Relaxed structures: La4PdPt3Si4

Biaxial strain was applied to La4PdPt3Si4 in the (001) plane. Positive strain is tensile. Indices refer to the conventional cell of the ordered crystal (C2). On the tetragonal axes of the simpler crystal in which Pt and Pd aren't told apart, (001) is of the type {110}. The atoms and the rest of the lattice relaxed, so that the only stress is the imposed one.

La4PdPt3Si4 (C2), -1% biaxial strain in the (001) plane, relaxed in r2SCAN (VASP):
{"group": "C2", "cell": {"a": 5.985, "b": 14.481, "c": 6.108, "beta": 90.47}, "sites": [["La", "2a", 0, 0.0016, 0], ["La", "2b", 0, 0.5011, 0.5], ["La", "4c", 0.2485, 0.7505, 0.7493], ["Pd", "2b", 0, 0.9123, 0.5], ["Pt", "2a", 0, 0.4128, 0], ["Pt", "4c", 0.2496, 0.6628, 0.2488], ["Si", "2a", 0, 0.5807, 0], ["Si", "2b", 0, 0.0826, 0.5], ["Si", "4c", 0.2474, 0.3307, 0.7535]]}

La4PdPt3Si4 (C2), -1% biaxial strain in the (001) plane, relaxed in PBEsol (VASP):
{"group": "C2", "cell": {"a": 5.924, "b": 14.349, "c": 6.046, "beta": 90.33}, "sites": [["La", "2a", 0, 0.0015, 0], ["La", "2b", 0, 0.5012, 0.5], ["La", "4c", 0.2494, 0.7505, 0.7497], ["Pd", "2b", 0, 0.9125, 0.5], ["Pt", "2a", 0, 0.4127, 0], ["Pt", "4c", 0.2496, 0.6628, 0.2492], ["Si", "2a", 0, 0.5808, 0], ["Si", "2b", 0, 0.082, 0.5], ["Si", "4c", 0.2487, 0.331, 0.7522]]}

La4PdPt3Si4 (C2), +1% biaxial strain in the (001) plane, relaxed in r2SCAN (VASP):
{"group": "C2", "cell": {"a": 6.106, "b": 14.773, "c": 5.979, "beta": 90.49}, "sites": [["La", "2a", 0, 0.0012, 0], ["La", "2b", 0, 0.5007, 0.5], ["La", "4c", 0.2479, 0.7501, 0.7489], ["Pd", "2b", 0, 0.9131, 0.5], ["Pt", "2a", 0, 0.4136, 0], ["Pt", "4c", 0.2496, 0.6636, 0.2483], ["Si", "2a", 0, 0.5802, 0], ["Si", "2b", 0, 0.0826, 0.5], ["Si", "4c", 0.2462, 0.3302, 0.7532]]}

La4PdPt3Si4 (C2), +1% biaxial strain in the (001) plane, relaxed in PBEsol (VASP):
{"group": "C2", "cell": {"a": 6.044, "b": 14.639, "c": 5.915, "beta": 90.33}, "sites": [["La", "2a", 0, 0.0012, 0], ["La", "2b", 0, 0.5008, 0.5], ["La", "4c", 0.2491, 0.75, 0.7495], ["Pd", "2b", 0, 0.9133, 0.5], ["Pt", "2a", 0, 0.4135, 0], ["Pt", "4c", 0.2496, 0.6636, 0.2488], ["Si", "2a", 0, 0.5803, 0], ["Si", "2b", 0, 0.0819, 0.5], ["Si", "4c", 0.2477, 0.3305, 0.7518]]}

La4PdPt3Si4 (C2), +2% biaxial strain in the (001) plane, relaxed in r2SCAN (VASP):
{"group": "C2", "cell": {"a": 6.167, "b": 14.92, "c": 5.918, "beta": 90.51}, "sites": [["La", "2a", 0, 0.0003, 0], ["La", "2b", 0, 0.5009, 0.5], ["La", "4c", 0.2483, 0.2496, 0.2488], ["Pd", "2a", 0, 0.4135, 0], ["Pt", "2b", 0, 0.9139, 0.5], ["Pt", "4c", 0.2495, 0.1641, 0.7483], ["Si", "2a", 0, 0.5828, 0], ["Si", "2b", 0, 0.0803, 0.5], ["Si", "4c", 0.246, 0.8301, 0.2532]]}

La4PdPt3Si4 (C2), +2% biaxial strain in the (001) plane, relaxed in PBEsol (VASP):
{"group": "C2", "cell": {"a": 6.104, "b": 14.784, "c": 5.852, "beta": 90.34}, "sites": [["La", "2a", 0, 0.0004, 0], ["La", "2b", 0, 0.5008, 0.5], ["La", "4c", 0.2491, 0.2496, 0.2494], ["Pd", "2a", 0, 0.4137, 0], ["Pt", "2b", 0, 0.9139, 0.5], ["Pt", "4c", 0.2495, 0.1641, 0.7488], ["Si", "2a", 0, 0.582, 0], ["Si", "2b", 0, 0.0803, 0.5], ["Si", "4c", 0.2474, 0.8304, 0.2518]]}

La4PdPt3Si4 (C2), +2% biaxial strain in the (001) plane, other dimensions held, relaxed in r2SCAN (VASP):
{"group": "C2", "cell": {"a": 6.167, "b": 14.92, "c": 6.042, "beta": 90.45}, "sites": [["La", "2a", 0, 0.0008, 0], ["La", "2b", 0, 0.5015, 0.5], ["La", "4c", 0.248, 0.2501, 0.2489], ["Pd", "2a", 0, 0.4131, 0], ["Pt", "2b", 0, 0.9136, 0.5], ["Pt", "4c", 0.2496, 0.1635, 0.7481], ["Si", "2a", 0, 0.583, 0], ["Si", "2b", 0, 0.0802, 0.5], ["Si", "4c", 0.2456, 0.8299, 0.2538]]}

La4PdPt3Si4 (C2), +2% biaxial strain in the (001) plane, other dimensions held, relaxed in PBEsol (VASP):
{"group": "C2", "cell": {"a": 6.104, "b": 14.784, "c": 5.979, "beta": 90.33}, "sites": [["La", "2a", 0, 0.001, 0], ["La", "2b", 0, 0.5014, 0.5], ["La", "4c", 0.2489, 0.2501, 0.2494], ["Pd", "2a", 0, 0.4132, 0], ["Pt", "2b", 0, 0.9135, 0.5], ["Pt", "4c", 0.2496, 0.1635, 0.7486], ["Si", "2a", 0, 0.5822, 0], ["Si", "2b", 0, 0.0802, 0.5], ["Si", "4c", 0.2471, 0.8302, 0.2524]]}
